Computed properties of AuGaSTe (Pm)

AuGaSTe was modelled from InGaSTe (Pm; itself made from InS by substitution) by replacing In by Au.

We optimised the atoms and lattice with plane-wave PBE in GPAW, keeping the symmetry. For comparison we relaxed it with the machine-learned potential PET-OMat-S.

Computing times, on virtual CPUs of a shared server
Method | k-points | One run
PBE (GPAW) | 6×9×4 | 2.9 min on 4 CPUs
PET-OMat-S | n/a | under 1 s on 1 CPU
One run is the wall time to compute the 8-atom cell from scratch, at fixed geometry with those k-points, plus any analysis of its bands, orbitals and charges, which differs between methods.

An atom moved by 1.1 Å as the cell relaxed, so its bonds may not be those that it was built with. The cell's proportions changed by 31% as it relaxed. A machine-learned potential finds that this structure, once disturbed, distorts and gains at least 29 meV per atom. The density of states is a broadened average over interpolated bands, and can be 20% or more from the value at the Fermi level itself. The formation energy's elemental references include the S8 molecule.

The crystal is monoclinic (Pm). Its primitive cell in JSON:
{"lattice_angstrom": [[6.7095, 0.0, 0.5079], [0.0, 3.8453, 0.0], [0.5662, 0.0, 8.8183]], "species": ["S", "S", "Ga", "Ga", "Au", "Au", "Te", "Te"], "fractional": [[0.2216, 0.5, 0.2414], [0.7645, 0.0, 0.314], [0.9872, 0.0, 0.8791], [0.073, 0.0, 0.147], [0.4396, 0.5, 0.6964], [0.5958, 0.5, 0.2283], [0.7086, 0.5, 0.8887], [0.2098, 0.0, 0.605]]}

Method | Formation energy (eV/atom) | Volume per atom (Å³) | Bulk modulus (GPa) | Density of states at E_F (states/eV per atom)
PBE | −0.126 | 28.30 | n/a | 0.50
PET-OMat-S | −0.144 | 28.52 | 16 | n/a

It has no band gap in PBE, and the states at the Fermi level are mainly Au d, S p and Te p. Local-orbital PBEsol in the program SIESTA has no result, as its relaxation didn't settle in 14 steps.

At 0 K, PET-OMat-S finds it unstable, with imaginary vibration in a supercell of 32 atoms (down to 44i cm⁻¹).